Crystal record: Ba5Mn5O14 (P-3m1)

The starting structure is that of Ba5V5O14 (P-3m1), with V replaced by Mn.

Method
VASP relaxed the atoms and the lattice in PBE+U, with PBE PAW potentials (O, Mn_pv, Ba_sv_GW), a 520 eV cutoff, Gaussian smearing of 0.05 eV, U = 3.9 eV on Mn d and 5×5×2 k-points along the computed cell's own vectors. r2SCAN was run once at that geometry, with no U, from the same starting spins. The spins are collinear and spin–orbit coupling is left out, so no moment has an orbital part. An atom's moment is the part within a sphere round it, so the atoms' moments needn't add up to the cell's. In a test, such moments on V to Ni lay typically 0.2 to 0.4 μB from measured ordered moments. In a test, a search of spin orders like the one below ended with antiparallel spins for three in four known antiferromagnets, and with parallel ones for seven in eight ferromagnets.

Computing times, on virtual CPUs of a shared Intel Xeon server
Method | k-points | Work | Runs | Total CPU time
PBE+U (VASP) | 5×5×2 | 1 cell of 24 atoms, relaxed | 5 | 2.6 h
r2SCAN (VASP) | 5×5×2 | 1 cell of 24 atoms, fixed geometry | 1 | 69 min
A total includes any relaxation, mostly from another method's geometry, and further runs for band edges, spin states, other properties or references, whose cells and meshes can differ.

A machine-learned potential finds that the relaxed structure, once disturbed, distorts and gains about 31 meV per atom or more. The PBE+U formation energy is against the pure elements, each relaxed by the same method but with no U on Mn. It includes the fitted corrections of Wang et al. (2021) that the Materials Project uses: −0.687 eV for each O and −1.668 eV for each Mn. In a test on known compounds, such values lay typically 0.05 eV per atom from measured enthalpies, and over 0.18 in one case of ten. It doesn't show whether the crystal is stable against other compounds.

Structure
The crystal is trigonal (P-3m1). Its 24-atom cell in fractional coordinates:
a, b, c = 5.814, 5.814, 12.049 Å; α, β, γ = 90°, 90°, 120°
O 0.8517 0.1483 0.8987
O 0.8517 0.7034 0.8987
O 0.2966 0.1483 0.8987
O 0.7034 0.8517 0.1013
O 0.1483 0.2966 0.1013
O 0.1483 0.8517 0.1013
O 0.838 0.162 0.3025
O 0.838 0.6759 0.3025
O 0.3241 0.162 0.3025
O 0.6759 0.838 0.6975
O 0.3333 0.6667 0.4837
O 0.6667 0.3333 0.5163
O 0.162 0.3241 0.6975
O 0.162 0.838 0.6975
Mn 0 0 0
Mn 0.6667 0.3333 0.3711
Mn 0.3333 0.6667 0.6289
Mn 0 0 0.785
Mn 0 0 0.215
Ba 0.6667 0.3333 0.0821
Ba 0.3333 0.6667 0.9179
Ba 0.6667 0.3333 0.7296
Ba 0.3333 0.6667 0.2704
Ba 0 0 0.5

Spin moments in μB, in the same order of atoms:
PBE+U: −0.06 −0.06 −0.06 −0.06 −0.06 −0.06 −0.04 −0.04 −0.04 −0.04 −0.06 −0.06 −0.04 −0.04 3.06 3.56 3.56 3.52 3.52 0.00 0.00 −0.01 −0.01 0.00
r2SCAN: 0.01 0.01 0.01 0.01 0.01 0.01 0.03 0.03 0.03 0.03 0.01 0.01 0.03 0.03 2.84 3.32 3.32 3.31 3.31 0.00 0.00 0.00 0.00 0.00

Results
Net spin moment of the 24-atom cell: PBE+U gives 17.00 μB, r2SCAN gives 17.01 μB
Formation energy: PBE+U gives −2.476 eV/atom
Volume: PBE+U gives 14.70 Å³ per atom

In PBE+U the state given has parallel spins, and a gap at the computed k-points. Its spins started with sizes of 5 μB on Mn. The crystal was first relaxed from a start with parallel spins, and two other patterns of signs were then tried at that geometry. The first state is the one given. The nearest other had antiparallel spins that don't cancel, with a net moment of 9.00 μB for this cell, and lay 83 meV per atom of Mn above it. An order that wasn't tried may lie lower. The relaxation kept the symmetry of the atoms and their starting spins. Any distortions of under 0.02 Å were then averaged out.